Orthorhombic Fe2Zn2C from first principles

The starting structure is that of Ir2Zn2B (Cmcm), with Ir replaced by Fe, and B replaced by C.

VASP relaxed the atoms and the lattice in PBE, with PBE PAW potentials (C, Fe_pv, Zn), a 520 eV cutoff, Gaussian smearing of 0.1 eV and 10×3×10 k-points along the computed cell's own vectors. The spins are collinear and spin–orbit coupling is left out, so no moment has an orbital part. An atom's moment is the part within a sphere round it, so the atoms' moments needn't add up to the cell's. In a test, such moments on V to Ni lay typically 0.2 to 0.4 μB from measured ordered moments. In a test, a search of spin orders like the one below ended with antiparallel spins for three in four known antiferromagnets, and with parallel ones for seven in eight ferromagnets.

Computing times, on virtual CPUs of a shared Intel Xeon server
Method | k-points | Work | Runs | Total CPU time
PBE (VASP) | 10×3×10 | 1 cell of 30 atoms, relaxed | 5 | 42 h
A total includes any relaxation, mostly from another method's geometry, and further runs for band edges, spin states, other properties or references, whose cells and meshes can differ.

The PBE formation energy is against the pure elements, each relaxed by the same method, and has no fitted corrections. In a test on known compounds, such values lay typically 0.05 eV per atom from measured enthalpies, and over 0.18 in one case of ten.

Net spin moment of the 30-atom cell: PBE gives 9.56 μB
Formation energy: PBE gives 0.070 eV/atom
Volume: PBE gives 10.86 Å³ per atom

In PBE the state given has parallel spins, and no gap or one of under 0.1 eV. Its spins started with sizes of 3 μB on Fe. The crystal was first relaxed from a start with parallel spins, and two other patterns of signs were then tried at that geometry. The first state is the one given. The nearest other had antiparallel spins that cancel, and lay 2 meV per atom of Fe above it. So small a difference leaves the true order open. The relaxation kept the symmetry of the atoms and their starting spins. Any distortions of under 0.02 Å were then averaged out.

As the formation energy is positive, the crystal is unstable against its elements in this method.

The crystal is orthorhombic (Cmcm). Its 30-atom cell in JSON:
{"lattice_angstrom": [[2.6065, 0.0, 0.0], [0.0, 0.0, 9.7327], [1.3033, -12.8372, 0.0]], "species": ["C", "C", "C", "C", "C", "C", "Fe", "Fe", "Fe", "Fe", "Fe", "Fe", "Fe", "Fe", "Fe", "Fe", "Fe", "Fe", "Zn", "Zn", "Zn", "Zn", "Zn", "Zn", "Zn", "Zn", "Zn", "Zn", "Zn", "Zn"], "fractional": [[0.8617, 0.6103, 0.2766], [0.1383, 0.3897, 0.7234], [0.1383, 0.1103, 0.7234], [0.8617, 0.8897, 0.2766], [0.0447, 0.25, 0.9107], [0.9553, 0.75, 0.0893], [0.6647, 0.5137, 0.6706], [0.3353, 0.4863, 0.3294], [0.3353, 0.0137, 0.3294], [0.6647, 0.9863, 0.6706], [0.4903, 0.25, 0.0195], [0.5097, 0.75, 0.9805], [0.6646, 0.25, 0.6709], [0.3354, 0.75, 0.3291], [0.4212, 0.6226, 0.1576], [0.5788, 0.3774, 0.8424], [0.5788, 0.1226, 0.8424], [0.4212, 0.8774, 0.1576], [0.9131, 0.1204, 0.1739], [0.0869, 0.8796, 0.8261], [0.0869, 0.6204, 0.8261], [0.9131, 0.3796, 0.1739], [0.76, 0.6152, 0.4801], [0.24, 0.3848, 0.5199], [0.0, 0.0, 0.0], [0.0, 0.5, 0.0], [0.1792, 0.75, 0.6417], [0.8208, 0.25, 0.3583], [0.76, 0.8848, 0.4801], [0.24, 0.1152, 0.5199]]}

Spin moments in μB, in the same order of atoms:
PBE: −0.06 −0.06 −0.06 −0.06 −0.08 −0.08 0.89 0.89 0.89 0.89 1.25 1.25 0.50 0.50 0.87 0.87 0.87 0.87 −0.03 −0.03 −0.03 −0.03 −0.02 −0.02 −0.04 −0.04 −0.02 −0.02 −0.02 −0.02